Relaxed structures: ZnCoSe2

In ZnCoSe2, every Se atom was replaced by S or Te. Each began in the structure of ZnCoSe2, and the atoms and the lattice relaxed within its symmetry.

ZnCoSe2 (P-4m2), spin-polarized, relaxed in rVV10 (VASP):
{"group": "P-4m2", "cell": {"a": 4.03, "c": 5.389}, "sites": [["Co", "1a", 0, 0, 0], ["Se", "2g", 0, 0.5, 0.7257], ["Zn", "1b", 0.5, 0.5, 0]]}

ZnCoSe2 (P-4m2), spin-polarized, relaxed in LDA (our DFT code):
{"group": "P-4m2", "cell": {"a": 3.687, "c": 5.307}, "sites": [["Co", "1a", 0, 0, 0], ["Se", "2g", 0, 0.5, 0.7122], ["Zn", "1b", 0.5, 0.5, 0]]}

ZnCoSe2 (P-4m2), spin-polarized, relaxed in r2SCAN+rVV10 (our DFT code):
{"group": "P-4m2", "cell": {"a": 4.014, "c": 5.36}, "sites": [["Co", "1a", 0, 0, 0], ["Se", "2g", 0, 0.5, 0.733], ["Zn", "1b", 0.5, 0.5, 0]]}

ZnCoS2 (P-4m2), spin-polarized, relaxed in LDA (our DFT code):
{"group": "P-4m2", "cell": {"a": 3.73, "c": 4.765}, "sites": [["Co", "1a", 0, 0, 0], ["S", "2g", 0, 0.5, 0.7302], ["Zn", "1b", 0.5, 0.5, 0]]}

ZnCoS2 (P-4m2), spin-polarized, relaxed in r2SCAN+rVV10 (our DFT code):
{"group": "P-4m2", "cell": {"a": 3.957, "c": 4.806}, "sites": [["Co", "1a", 0, 0, 0], ["S", "2g", 0, 0.5, 0.7381], ["Zn", "1b", 0.5, 0.5, 0]]}

ZnCoTe2 (P-4m2), spin-polarized, relaxed in rVV10 (VASP):
{"group": "P-4m2", "cell": {"a": 4.141, "c": 6.091}, "sites": [["Co", "1a", 0, 0, 0], ["Te", "2g", 0, 0.5, 0.7222], ["Zn", "1b", 0.5, 0.5, 0]]}

ZnCoTe2 (P-4m2), spin-polarized, relaxed in LDA (our DFT code) (doubtful: it relaxed to a cell whose proportions differ from the given one's by over 8%):
{"group": "P-4m2", "cell": {"a": 3.706, "c": 6.109}, "sites": [["Co", "1a", 0, 0, 0], ["Te", "2g", 0, 0.5, 0.7107], ["Zn", "1b", 0.5, 0.5, 0]]}

ZnCoTe2 (P-4m2), spin-polarized, relaxed in r2SCAN+rVV10 (our DFT code):
{"group": "P-4m2", "cell": {"a": 4.144, "c": 6.107}, "sites": [["Co", "1a", 0, 0, 0], ["Te", "2g", 0, 0.5, 0.7307], ["Zn", "1b", 0.5, 0.5, 0]]}

ZnCoS2 (P-4m2), held on the lattice of ZnCoSe2, spin-polarized, relaxed in rVV10 (VASP):
{"group": "P-4m2", "cell": {"a": 4.03, "c": 5.39}, "sites": [["Co", "1a", 0, 0, 0], ["S", "2g", 0, 0.5, 0.7624], ["Zn", "1b", 0.5, 0.5, 0]]}

ZnCoS2 (P-4m2), held on the lattice of ZnCoSe2, spin-polarized, relaxed in LDA (our DFT code):
{"group": "P-4m2", "cell": {"a": 3.691, "c": 5.31}, "sites": [["Co", "1a", 0, 0, 0], ["S", "2g", 0, 0.5, 0.7509], ["Zn", "1b", 0.5, 0.5, 0]]}

ZnCoS2 (P-4m2), held on the lattice of ZnCoSe2, spin-polarized, relaxed in r2SCAN+rVV10 (our DFT code):
{"group": "P-4m2", "cell": {"a": 4.014, "c": 5.359}, "sites": [["Co", "1a", 0, 0, 0], ["S", "2g", 0, 0.5, 0.7672], ["Zn", "1b", 0.5, 0.5, 0]]}
